Relaxed structures: CdZn4Se2Te3

A uniaxial stress strained CdZn4Se2Te3 along [1-100]. Positive strain is tensile. Indices refer to the conventional cell of the ordered crystal (R3m). The atoms and the rest of the lattice relaxed, so that the only stress is the imposed one.

CdZn4Se2Te3 (R3m), relaxed in r2SCAN+D4:
{"group": "R3m", "cell": {"a": 4.233, "c": 52.29}, "sites": [["Cd", "3a", 0, 0, 0.3], ["Se", "3a", 0, 0, 0.1523], ["Se", "3a", 0, 0, 0.5458], ["Te", "3a", 0, 0, 0.3533], ["Te", "3a", 0, 0, 0.7545], ["Te", "3a", 0, 0, 0.9426], ["Zn", "3a", 0, 0, 0.1056], ["Zn", "3a", 0, 0, 0.499], ["Zn", "3a", 0, 0, 0.7044], ["Zn", "3a", 0, 0, 0.8924]]}

CdZn4Se2Te3 (R3m), relaxed in HISS+SOC:
{"group": "R3m", "cell": {"a": 4.246, "c": 52.399}, "sites": [["Cd", "3a", 0, 0, 0.2998], ["Se", "3a", 0, 0, 0.1522], ["Se", "3a", 0, 0, 0.546], ["Te", "3a", 0, 0, 0.3531], ["Te", "3a", 0, 0, 0.7544], ["Te", "3a", 0, 0, 0.943], ["Zn", "3a", 0, 0, 0.1055], ["Zn", "3a", 0, 0, 0.4991], ["Zn", "3a", 0, 0, 0.7042], ["Zn", "3a", 0, 0, 0.8927]]}

CdZn4Se2Te3 (R3m), -2% uniaxial strain along [1-100], relaxed in HSE06:
{"group": "Cm", "cell": {"a": 7.254, "b": 4.307, "c": 17.768, "beta": 97.2}, "sites": [["Cd", "2a", 0.1968, 0.5, 0.1002], ["Se", "2a", 0.3495, 0.5, 0.5435], ["Se", "2a", 0.4554, 0, 0.3623], ["Te", "2a", 0.0571, 0, 0.1712], ["Te", "2a", 0.148, 0.5, 0.9412], ["Te", "2a", 0.247, 0, 0.7372], ["Zn", "2a", 0.0013, 0.5, 0.5024], ["Zn", "2a", 0.1073, 0, 0.3215], ["Zn", "2a", 0.2943, 0, 0.8873], ["Zn", "2a", 0.3933, 0.5, 0.6833]]}

CdZn4Se2Te3 (R3m), -2% uniaxial strain along [1-100], relaxed in PBEsol:
{"group": "Cm", "cell": {"a": 7.163, "b": 4.255, "c": 17.56, "beta": 97.19}, "sites": [["Cd", "2a", 0.1968, 0.5, 0.0996], ["Se", "2a", 0.3494, 0.5, 0.5434], ["Se", "2a", 0.4549, 0, 0.3625], ["Te", "2a", 0.0575, 0, 0.1719], ["Te", "2a", 0.1484, 0.5, 0.9407], ["Te", "2a", 0.2473, 0, 0.737], ["Zn", "2a", 0.001, 0.5, 0.5028], ["Zn", "2a", 0.1065, 0, 0.3221], ["Zn", "2a", 0.2946, 0, 0.8868], ["Zn", "2a", 0.3935, 0.5, 0.6831]]}

CdZn4Se2Te3 (R3m), -2% uniaxial strain along [1-100], relaxed in r2SCAN:
{"group": "Cm", "cell": {"a": 7.218, "b": 4.286, "c": 17.695, "beta": 97.17}, "sites": [["Cd", "2a", 0.3037, 0, 0.9003], ["Se", "2a", 0.0447, 0.5, 0.6371], ["Se", "2a", 0.1504, 0, 0.4565], ["Te", "2a", 0.2528, 0.5, 0.2633], ["Te", "2a", 0.3519, 0, 0.0596], ["Te", "2a", 0.4429, 0.5, 0.8277], ["Zn", "2a", 0.1065, 0, 0.317], ["Zn", "2a", 0.2055, 0.5, 0.1135], ["Zn", "2a", 0.3929, 0.5, 0.6777], ["Zn", "2a", 0.4986, 0, 0.4972]]}

CdZn4Se2Te3 (R3m), -2% uniaxial strain along [1-100], relaxed in r2SCAN+D4:
{"group": "Cm", "cell": {"a": 7.186, "b": 4.268, "c": 17.63, "beta": 97.14}, "sites": [["Cd", "2a", 0.1961, 0.5, 0.0995], ["Se", "2a", 0.3497, 0.5, 0.5434], ["Se", "2a", 0.4554, 0, 0.363], ["Te", "2a", 0.057, 0, 0.1725], ["Te", "2a", 0.1482, 0.5, 0.9403], ["Te", "2a", 0.2472, 0, 0.7367], ["Zn", "2a", 0.0014, 0.5, 0.5029], ["Zn", "2a", 0.1072, 0, 0.3225], ["Zn", "2a", 0.2944, 0, 0.8864], ["Zn", "2a", 0.3934, 0.5, 0.6829]]}

CdZn4Se2Te3 (R3m), -2% uniaxial strain along [1-100], relaxed in HISS+SOC:
{"group": "Cm", "cell": {"a": 7.207, "b": 4.279, "c": 17.669, "beta": 97.19}, "sites": [["Cd", "2a", 0.3033, 0, 0.8999], ["Se", "2a", 0.0447, 0.5, 0.6375], ["Se", "2a", 0.1505, 0, 0.4565], ["Te", "2a", 0.2529, 0.5, 0.2629], ["Te", "2a", 0.352, 0, 0.0589], ["Te", "2a", 0.4429, 0.5, 0.8286], ["Zn", "2a", 0.1066, 0, 0.3168], ["Zn", "2a", 0.2057, 0.5, 0.1129], ["Zn", "2a", 0.3928, 0.5, 0.6783], ["Zn", "2a", 0.4987, 0, 0.4976]]}

CdZn4Se2Te3 (R3m), -1% uniaxial strain along [1-100], relaxed in HSE06:
{"group": "Cm", "cell": {"a": 7.328, "b": 4.29, "c": 17.752, "beta": 97.6}, "sites": [["Cd", "2a", 0.3014, 0, 0.8996], ["Se", "2a", 0.0454, 0.5, 0.6379], ["Se", "2a", 0.1514, 0, 0.4566], ["Te", "2a", 0.2538, 0.5, 0.263], ["Te", "2a", 0.3524, 0, 0.059], ["Te", "2a", 0.443, 0.5, 0.829], ["Zn", "2a", 0.1062, 0, 0.3165], ["Zn", "2a", 0.2048, 0.5, 0.1125], ["Zn", "2a", 0.3927, 0.5, 0.6784], ["Zn", "2a", 0.4989, 0, 0.4975]]}

CdZn4Se2Te3 (R3m), -1% uniaxial strain along [1-100], relaxed in PBEsol:
{"group": "Cm", "cell": {"a": 7.236, "b": 4.237, "c": 17.544, "beta": 97.59}, "sites": [["Cd", "2a", 0.3017, 0, 0.9002], ["Se", "2a", 0.0454, 0.5, 0.6376], ["Se", "2a", 0.1514, 0, 0.4567], ["Te", "2a", 0.2537, 0.5, 0.2632], ["Te", "2a", 0.3525, 0, 0.0595], ["Te", "2a", 0.4427, 0.5, 0.8283], ["Zn", "2a", 0.1061, 0, 0.3167], ["Zn", "2a", 0.2049, 0.5, 0.113], ["Zn", "2a", 0.3929, 0.5, 0.6778], ["Zn", "2a", 0.4988, 0, 0.4971]]}

CdZn4Se2Te3 (R3m), -1% uniaxial strain along [1-100], relaxed in r2SCAN:
{"group": "Cm", "cell": {"a": 7.292, "b": 4.268, "c": 17.682, "beta": 97.59}, "sites": [["Cd", "2a", 0.3018, 0, 0.9001], ["Se", "2a", 0.0453, 0.5, 0.6372], ["Se", "2a", 0.1514, 0, 0.4566], ["Te", "2a", 0.2537, 0.5, 0.2635], ["Te", "2a", 0.3526, 0, 0.0598], ["Te", "2a", 0.4428, 0.5, 0.8279], ["Zn", "2a", 0.106, 0, 0.3168], ["Zn", "2a", 0.205, 0.5, 0.1133], ["Zn", "2a", 0.3926, 0.5, 0.6776], ["Zn", "2a", 0.4988, 0, 0.4971]]}

CdZn4Se2Te3 (R3m), -1% uniaxial strain along [1-100], relaxed in r2SCAN+D4:
{"group": "Cm", "cell": {"a": 7.259, "b": 4.25, "c": 17.617, "beta": 97.57}, "sites": [["Cd", "2a", 0.3019, 0, 0.9003], ["Se", "2a", 0.0452, 0.5, 0.6372], ["Se", "2a", 0.1513, 0, 0.4567], ["Te", "2a", 0.2537, 0.5, 0.2635], ["Te", "2a", 0.3526, 0, 0.0598], ["Te", "2a", 0.4428, 0.5, 0.8277], ["Zn", "2a", 0.1061, 0, 0.3169], ["Zn", "2a", 0.205, 0.5, 0.1134], ["Zn", "2a", 0.3926, 0.5, 0.6774], ["Zn", "2a", 0.4987, 0, 0.497]]}

CdZn4Se2Te3 (R3m), -1% uniaxial strain along [1-100], relaxed in HISS+SOC:
{"group": "Cm", "cell": {"a": 7.281, "b": 4.262, "c": 17.654, "beta": 97.61}, "sites": [["Cd", "2a", 0.3015, 0, 0.8997], ["Se", "2a", 0.0454, 0.5, 0.6377], ["Se", "2a", 0.1514, 0, 0.4566], ["Te", "2a", 0.2536, 0.5, 0.2631], ["Te", "2a", 0.3526, 0, 0.0591], ["Te", "2a", 0.443, 0.5, 0.8288], ["Zn", "2a", 0.106, 0, 0.3167], ["Zn", "2a", 0.2049, 0.5, 0.1127], ["Zn", "2a", 0.3927, 0.5, 0.6782], ["Zn", "2a", 0.4989, 0, 0.4975]]}

CdZn4Se2Te3 (R3m), +1% uniaxial strain along [1-100], relaxed in HSE06:
{"group": "Cm", "cell": {"a": 7.476, "b": 4.258, "c": 17.716, "beta": 98.37}, "sites": [["Cd", "2a", 0.2981, 0, 0.8991], ["Se", "2a", 0.0466, 0.5, 0.6382], ["Se", "2a", 0.153, 0, 0.4569], ["Te", "2a", 0.255, 0.5, 0.2633], ["Te", "2a", 0.3535, 0, 0.0592], ["Te", "2a", 0.4432, 0.5, 0.8295], ["Zn", "2a", 0.1048, 0, 0.3162], ["Zn", "2a", 0.2034, 0.5, 0.1121], ["Zn", "2a", 0.3929, 0.5, 0.6783], ["Zn", "2a", 0.4995, 0, 0.4973]]}

CdZn4Se2Te3 (R3m), +1% uniaxial strain along [1-100], relaxed in PBEsol:
{"group": "Cm", "cell": {"a": 7.382, "b": 4.204, "c": 17.506, "beta": 98.37}, "sites": [["Cd", "2a", 0.2983, 0, 0.8997], ["Se", "2a", 0.0464, 0.5, 0.638], ["Se", "2a", 0.1531, 0, 0.457], ["Te", "2a", 0.2552, 0.5, 0.2635], ["Te", "2a", 0.3539, 0, 0.0597], ["Te", "2a", 0.4429, 0.5, 0.8287], ["Zn", "2a", 0.105, 0, 0.3163], ["Zn", "2a", 0.2036, 0.5, 0.1126], ["Zn", "2a", 0.3924, 0.5, 0.6776], ["Zn", "2a", 0.4992, 0, 0.4969]]}

CdZn4Se2Te3 (R3m), +1% uniaxial strain along [1-100], relaxed in r2SCAN:
{"group": "Cm", "cell": {"a": 7.439, "b": 4.236, "c": 17.647, "beta": 98.36}, "sites": [["Cd", "2a", 0.2019, 0.5, 0.1004], ["Se", "2a", 0.347, 0.5, 0.5431], ["Se", "2a", 0.4537, 0, 0.3624], ["Te", "2a", 0.0574, 0, 0.1716], ["Te", "2a", 0.1461, 0.5, 0.94], ["Te", "2a", 0.2447, 0, 0.7362], ["Zn", "2a", 0.0007, 0.5, 0.503], ["Zn", "2a", 0.1075, 0, 0.3225], ["Zn", "2a", 0.2962, 0, 0.8871], ["Zn", "2a", 0.3949, 0.5, 0.6835]]}

CdZn4Se2Te3 (R3m), +1% uniaxial strain along [1-100], relaxed in r2SCAN+D4:
{"group": "Cm", "cell": {"a": 7.406, "b": 4.217, "c": 17.582, "beta": 98.37}, "sites": [["Cd", "2a", 0.2019, 0.5, 0.1003], ["Se", "2a", 0.3468, 0.5, 0.543], ["Se", "2a", 0.4537, 0, 0.3625], ["Te", "2a", 0.0575, 0, 0.1718], ["Te", "2a", 0.146, 0.5, 0.9399], ["Te", "2a", 0.2447, 0, 0.7362], ["Zn", "2a", 0.0007, 0.5, 0.5032], ["Zn", "2a", 0.1076, 0, 0.3227], ["Zn", "2a", 0.2962, 0, 0.887], ["Zn", "2a", 0.3949, 0.5, 0.6834]]}

CdZn4Se2Te3 (R3m), +1% uniaxial strain along [1-100], relaxed in HISS+SOC:
{"group": "Cm", "cell": {"a": 7.428, "b": 4.231, "c": 17.618, "beta": 98.36}, "sites": [["Cd", "2a", 0.2019, 0.5, 0.1008], ["Se", "2a", 0.347, 0.5, 0.5431], ["Se", "2a", 0.4535, 0, 0.362], ["Te", "2a", 0.0569, 0, 0.1707], ["Te", "2a", 0.1464, 0.5, 0.9407], ["Te", "2a", 0.2449, 0, 0.7367], ["Zn", "2a", 0.0005, 0.5, 0.5027], ["Zn", "2a", 0.1072, 0, 0.3219], ["Zn", "2a", 0.2965, 0, 0.8877], ["Zn", "2a", 0.3951, 0.5, 0.6837]]}

CdZn4Se2Te3 (R3m), +2% uniaxial strain along [1-100], relaxed in HSE06:
{"group": "Cm", "cell": {"a": 7.55, "b": 4.244, "c": 17.695, "beta": 98.71}, "sites": [["Cd", "2a", 0.2035, 0.5, 0.1012], ["Se", "2a", 0.3464, 0.5, 0.543], ["Se", "2a", 0.4529, 0, 0.3616], ["Te", "2a", 0.0568, 0, 0.1703], ["Te", "2a", 0.146, 0.5, 0.9406], ["Te", "2a", 0.2445, 0, 0.7366], ["Zn", "2a", 0.0001, 0.5, 0.5028], ["Zn", "2a", 0.1068, 0, 0.3218], ["Zn", "2a", 0.2973, 0, 0.8881], ["Zn", "2a", 0.3958, 0.5, 0.684]]}

CdZn4Se2Te3 (R3m), +2% uniaxial strain along [1-100], relaxed in PBEsol:
{"group": "Cm", "cell": {"a": 7.456, "b": 4.19, "c": 17.485, "beta": 98.74}, "sites": [["Cd", "2a", 0.2032, 0.5, 0.1006], ["Se", "2a", 0.3461, 0.5, 0.5428], ["Se", "2a", 0.4531, 0, 0.3618], ["Te", "2a", 0.057, 0, 0.171], ["Te", "2a", 0.1456, 0.5, 0.9401], ["Te", "2a", 0.2442, 0, 0.7364], ["Zn", "2a", 0.0006, 0.5, 0.5032], ["Zn", "2a", 0.1076, 0, 0.3225], ["Zn", "2a", 0.297, 0, 0.8877], ["Zn", "2a", 0.3956, 0.5, 0.6839]]}

CdZn4Se2Te3 (R3m), +2% uniaxial strain along [1-100], relaxed in r2SCAN:
{"group": "Cm", "cell": {"a": 7.513, "b": 4.222, "c": 17.626, "beta": 98.72}, "sites": [["Cd", "2a", 0.2036, 0.5, 0.1007], ["Se", "2a", 0.3463, 0.5, 0.543], ["Se", "2a", 0.4532, 0, 0.3623], ["Te", "2a", 0.0574, 0, 0.1714], ["Te", "2a", 0.1455, 0.5, 0.9398], ["Te", "2a", 0.2441, 0, 0.7361], ["Zn", "2a", 0.0002, 0.5, 0.5031], ["Zn", "2a", 0.1073, 0, 0.3226], ["Zn", "2a", 0.2968, 0, 0.8873], ["Zn", "2a", 0.3955, 0.5, 0.6837]]}

CdZn4Se2Te3 (R3m), +2% uniaxial strain along [1-100], relaxed in r2SCAN+D4:
{"group": "Cm", "cell": {"a": 7.479, "b": 4.203, "c": 17.561, "beta": 98.74}, "sites": [["Cd", "2a", 0.2036, 0.5, 0.1005], ["Se", "2a", 0.3461, 0.5, 0.5428], ["Se", "2a", 0.4532, 0, 0.3623], ["Te", "2a", 0.0576, 0, 0.1716], ["Te", "2a", 0.1454, 0.5, 0.9398], ["Te", "2a", 0.244, 0, 0.736], ["Zn", "2a", 0.0004, 0.5, 0.5032], ["Zn", "2a", 0.1075, 0, 0.3228], ["Zn", "2a", 0.2968, 0, 0.8872], ["Zn", "2a", 0.3955, 0.5, 0.6836]]}

CdZn4Se2Te3 (R3m), +2% uniaxial strain along [1-100], relaxed in HISS+SOC:
{"group": "Cm", "cell": {"a": 7.501, "b": 4.216, "c": 17.598, "beta": 98.7}, "sites": [["Cd", "2a", 0.2035, 0.5, 0.1011], ["Se", "2a", 0.3464, 0.5, 0.543], ["Se", "2a", 0.453, 0, 0.3618], ["Te", "2a", 0.0569, 0, 0.1705], ["Te", "2a", 0.1459, 0.5, 0.9406], ["Te", "2a", 0.2444, 0, 0.7365], ["Zn", "2a", 0.0001, 0.5, 0.5028], ["Zn", "2a", 0.1069, 0, 0.3219], ["Zn", "2a", 0.2972, 0, 0.888], ["Zn", "2a", 0.3957, 0.5, 0.6839]]}

CdZn4Se2Te3 (R3m), +2% uniaxial strain along [1-100], other dimensions held, relaxed in HSE06:
{"group": "Cm", "cell": {"a": 7.55, "b": 4.273, "c": 17.744, "beta": 98.15}, "sites": [["Cd", "2a", 0.2035, 0.5, 0.1013], ["Se", "2a", 0.3468, 0.5, 0.5432], ["Se", "2a", 0.4536, 0, 0.3617], ["Te", "2a", 0.0567, 0, 0.1701], ["Te", "2a", 0.1453, 0.5, 0.9407], ["Te", "2a", 0.2442, 0, 0.7367], ["Zn", "2a", 0.0004, 0.5, 0.5027], ["Zn", "2a", 0.1075, 0, 0.3216], ["Zn", "2a", 0.2966, 0, 0.8881], ["Zn", "2a", 0.3954, 0.5, 0.684]]}

CdZn4Se2Te3 (R3m), +2% uniaxial strain along [1-100], other dimensions held, relaxed in PBEsol:
{"group": "Cm", "cell": {"a": 7.456, "b": 4.22, "c": 17.533, "beta": 98.15}, "sites": [["Cd", "2a", 0.2031, 0.5, 0.1007], ["Se", "2a", 0.3467, 0.5, 0.543], ["Se", "2a", 0.4538, 0, 0.3619], ["Te", "2a", 0.0567, 0, 0.1708], ["Te", "2a", 0.1449, 0.5, 0.9402], ["Te", "2a", 0.244, 0, 0.7364], ["Zn", "2a", 0.0009, 0.5, 0.5031], ["Zn", "2a", 0.1082, 0, 0.3222], ["Zn", "2a", 0.2963, 0, 0.8877], ["Zn", "2a", 0.3954, 0.5, 0.684]]}

CdZn4Se2Te3 (R3m), +2% uniaxial strain along [1-100], other dimensions held, relaxed in r2SCAN:
{"group": "Cm", "cell": {"a": 7.513, "b": 4.252, "c": 17.673, "beta": 98.15}, "sites": [["Cd", "2a", 0.2964, 0, 0.8992], ["Se", "2a", 0.0459, 0.5, 0.6377], ["Se", "2a", 0.1532, 0, 0.4568], ["Te", "2a", 0.2562, 0.5, 0.2638], ["Te", "2a", 0.3553, 0, 0.0601], ["Te", "2a", 0.4427, 0.5, 0.8288], ["Zn", "2a", 0.1049, 0, 0.3163], ["Zn", "2a", 0.2041, 0.5, 0.1126], ["Zn", "2a", 0.3919, 0.5, 0.6777], ["Zn", "2a", 0.4994, 0, 0.497]]}

CdZn4Se2Te3 (R3m), +2% uniaxial strain along [1-100], other dimensions held, relaxed in r2SCAN+D4:
{"group": "Cm", "cell": {"a": 7.479, "b": 4.233, "c": 17.606, "beta": 98.14}, "sites": [["Cd", "2a", 0.2963, 0, 0.8994], ["Se", "2a", 0.0459, 0.5, 0.6377], ["Se", "2a", 0.1534, 0, 0.457], ["Te", "2a", 0.2563, 0.5, 0.2639], ["Te", "2a", 0.3555, 0, 0.0601], ["Te", "2a", 0.4426, 0.5, 0.8286], ["Zn", "2a", 0.1049, 0, 0.3163], ["Zn", "2a", 0.2042, 0.5, 0.1127], ["Zn", "2a", 0.3916, 0.5, 0.6774], ["Zn", "2a", 0.4993, 0, 0.4969]]}

CdZn4Se2Te3 (R3m), +2% uniaxial strain along [1-100], other dimensions held, relaxed in HISS+SOC:
{"group": "Cm", "cell": {"a": 7.501, "b": 4.246, "c": 17.644, "beta": 98.15}, "sites": [["Cd", "2a", 0.2965, 0, 0.8988], ["Se", "2a", 0.0463, 0.5, 0.6382], ["Se", "2a", 0.1532, 0, 0.4568], ["Te", "2a", 0.2559, 0.5, 0.2634], ["Te", "2a", 0.3548, 0, 0.0594], ["Te", "2a", 0.4432, 0.5, 0.8297], ["Zn", "2a", 0.1046, 0, 0.3161], ["Zn", "2a", 0.2035, 0.5, 0.112], ["Zn", "2a", 0.3924, 0.5, 0.6783], ["Zn", "2a", 0.4996, 0, 0.4974]]}
